Relaxed structures: Al2Se2ClBr

In strained Al2Se2ClBr, one Br atom in 4 was replaced by O, S or Te. All runs used one cell of 24 atoms, in which the atoms and the lattice normal to the strained plane relaxed.

Al2Se2ClBr (Pmm2), under -1.2% of biaxial strain in the (001) plane (on the ordered crystal's own axes), relaxed in PBE+D3(BJ) (GPAW):
{"group": "Pmm2", "cell": {"a": 3.487, "b": 5.11, "c": 7.498}, "sites": [["Al", "1b", 0, 0.5, 0.8608], ["Al", "1c", 0.5, 0, 0.1311], ["Br", "1a", 0, 0, 0.3705], ["Cl", "1d", 0.5, 0.5, 0.6456], ["Se", "1a", 0, 0, 0.8925], ["Se", "1d", 0.5, 0.5, 0.0995]]}

O substituting for Br in Al2Se2ClBr (Pmm2), under -1.2% of biaxial strain in the (001) plane (on the ordered crystal's own axes), 1 in 4, relaxed in PBE+D3(BJ) (GPAW):
{"group": "Fmm2", "cell": {"a": 10.22, "b": 13.949, "c": 14.948}, "sites": [["Al", "8b", 0.25, 0.25, 0.3211], ["Al", "8c", 0, 0.1051, 0.1689], ["Al", "8c", 0, 0.1284, 0.6802], ["Al", "8d", 0.2488, 0, 0.8229], ["Br", "4a", 0, 0, 0.5622], ["Br", "8c", 0, 0.2436, 0.0608], ["Cl", "16e", 0.2441, 0.1255, 0.9288], ["O", "4a", 0, 0, 0.1051], ["Se", "4a", 0, 0, 0.3139], ["Se", "4a", 0, 0, 0.8018], ["Se", "8c", 0, 0.2421, 0.2977], ["Se", "16e", 0.2492, 0.1242, 0.6997]]}

S substituting for Br in Al2Se2ClBr (Pmm2), under -1.2% of biaxial strain in the (001) plane (on the ordered crystal's own axes), 1 in 4, relaxed in PBE+D3(BJ) (GPAW):
{"group": "Fmm2", "cell": {"a": 10.22, "b": 13.949, "c": 14.982}, "sites": [["Al", "8b", 0.25, 0.25, 0.3232], ["Al", "8c", 0, 0.1148, 0.1729], ["Al", "8c", 0, 0.1262, 0.6818], ["Al", "8d", 0.2492, 0, 0.8241], ["Br", "4a", 0, 0, 0.5637], ["Br", "8c", 0, 0.2488, 0.5622], ["Cl", "16e", 0.2459, 0.1255, 0.9298], ["S", "4a", 0, 0, 0.0693], ["Se", "4a", 0, 0, 0.3086], ["Se", "4a", 0, 0, 0.8039], ["Se", "8c", 0, 0.2439, 0.2999], ["Se", "16e", 0.2487, 0.1249, 0.7018]]}

Te substituting for Br in Al2Se2ClBr (Pmm2), under -1.2% of biaxial strain in the (001) plane (on the ordered crystal's own axes), 1 in 4, spin-polarized, relaxed in PBE+D3(BJ) (GPAW):
{"group": "Fmm2", "cell": {"a": 10.22, "b": 13.949, "c": 15.269}, "sites": [["Al", "8b", 0.25, 0.25, 0.3205], ["Al", "8c", 0, 0.124, 0.1834], ["Al", "8c", 0, 0.1241, 0.6847], ["Al", "8d", 0.2487, 0, 0.3202], ["Br", "4a", 0, 0, 0.5674], ["Br", "8c", 0, 0.2442, 0.5673], ["Cl", "16e", 0.2499, 0.1255, 0.9258], ["Se", "4a", 0, 0, 0.3062], ["Se", "4a", 0, 0, 0.8035], ["Se", "8c", 0, 0.249, 0.3022], ["Se", "16e", 0.2491, 0.125, 0.7023], ["Te", "4a", 0, 0, 0.0544]]}
